Relaxed structures: Y2InSn2

One point defect at a time was put into Y2InSn2: In vacancy; Y-on-In antisite; Sn vacancy. The perfect cell has 30 atoms. Its lattice was held, and the atoms relaxed.

A neutral In vacancy in Y2InSn2 (P4/mbm), 30-atom cell, relaxed in r2SCAN:
{"group": "P4/m", "cell": {"a": 7.811, "c": 13.261}, "sites": [["In", "1c", 0.5, 0.5, 0], ["In", "2g", 0, 0, 0.3102], ["In", "2h", 0.5, 0.5, 0.3369], ["Sn", "4j", 0.1126, 0.3516, 0], ["Sn", "8l", 0.128, 0.3693, 0.3336], ["Y", "4k", 0.1735, 0.6791, 0.5], ["Y", "8l", 0.1846, 0.6663, 0.1658]]}

A neutral In vacancy in Y2InSn2 (P4/mbm), 30-atom cell, relaxed in PBEsol:
{"group": "P4/m", "cell": {"a": 7.711, "c": 13.131}, "sites": [["In", "1c", 0.5, 0.5, 0], ["In", "2g", 0, 0, 0.3082], ["In", "2h", 0.5, 0.5, 0.338], ["Sn", "4j", 0.1115, 0.3471, 0], ["Sn", "8l", 0.1284, 0.3678, 0.3335], ["Y", "4k", 0.1728, 0.6775, 0.5], ["Y", "8l", 0.1846, 0.6634, 0.1658]]}

A neutral Y-on-In antisite in Y2InSn2 (P4/mbm), 30-atom cell, relaxed in r2SCAN:
{"group": "P4/m", "cell": {"a": 7.811, "c": 13.261}, "sites": [["In", "1c", 0.5, 0.5, 0], ["In", "2g", 0, 0, 0.237], ["In", "2h", 0.5, 0.5, 0.3312], ["Sn", "4j", 0.1222, 0.3629, 0], ["Sn", "8l", 0.1117, 0.3455, 0.3346], ["Y", "1a", 0, 0, 0], ["Y", "4k", 0.1935, 0.6491, 0.5], ["Y", "8l", 0.1901, 0.6549, 0.1681]]}

A neutral Y-on-In antisite in Y2InSn2 (P4/mbm), 30-atom cell, relaxed in PBEsol:
{"group": "P4/m", "cell": {"a": 7.711, "c": 13.131}, "sites": [["In", "1c", 0.5, 0.5, 0], ["In", "2g", 0, 0, 0.2361], ["In", "2h", 0.5, 0.5, 0.3306], ["Sn", "4j", 0.1229, 0.3618, 0], ["Sn", "8l", 0.1125, 0.3442, 0.3346], ["Y", "1a", 0, 0, 0], ["Y", "4k", 0.1926, 0.6472, 0.5], ["Y", "8l", 0.1895, 0.6534, 0.1676]]}

A neutral Sn vacancy in Y2InSn2 (P4/mbm), 30-atom cell, relaxed in r2SCAN:
{"group": "Amm2", "cell": {"a": 13.261, "b": 11.047, "c": 11.047}, "sites": [["In", "4d", 0, 0.2313, 0.7583], ["In", "8f", 0.3303, 0.2482, 0.2506], ["Sn", "2a", 0, 0, 0.1152], ["Sn", "4c", 0.3291, 0, 0.8699], ["Sn", "4c", 0.3332, 0, 0.1297], ["Sn", "4d", 0, 0.1291, 0.4989], ["Sn", "8f", 0.3313, 0.1293, 0.5025], ["Y", "2b", 0.5, 0, 0.3259], ["Y", "2b", 0.5, 0, 0.6775], ["Y", "4c", 0.1608, 0, 0.6777], ["Y", "4c", 0.1638, 0, 0.3227], ["Y", "4e", 0.5, 0.1754, 0.9976], ["Y", "8f", 0.1646, 0.1746, 0.9976]]}

A neutral Sn vacancy in Y2InSn2 (P4/mbm), 30-atom cell, relaxed in PBEsol:
{"group": "Amm2", "cell": {"a": 13.131, "b": 10.904, "c": 10.904}, "sites": [["In", "4d", 0, 0.2341, 0.757], ["In", "8f", 0.3304, 0.248, 0.2511], ["Sn", "2a", 0, 0, 0.1154], ["Sn", "4c", 0.3296, 0, 0.8686], ["Sn", "4c", 0.333, 0, 0.1301], ["Sn", "4d", 0, 0.13, 0.4984], ["Sn", "8f", 0.3308, 0.1302, 0.5032], ["Y", "2b", 0.5, 0, 0.3272], ["Y", "2b", 0.5, 0, 0.676], ["Y", "4c", 0.1593, 0, 0.6782], ["Y", "4c", 0.1638, 0, 0.3236], ["Y", "4e", 0.5, 0.1745, 0.998], ["Y", "8f", 0.1641, 0.1733, 0.9969]]}
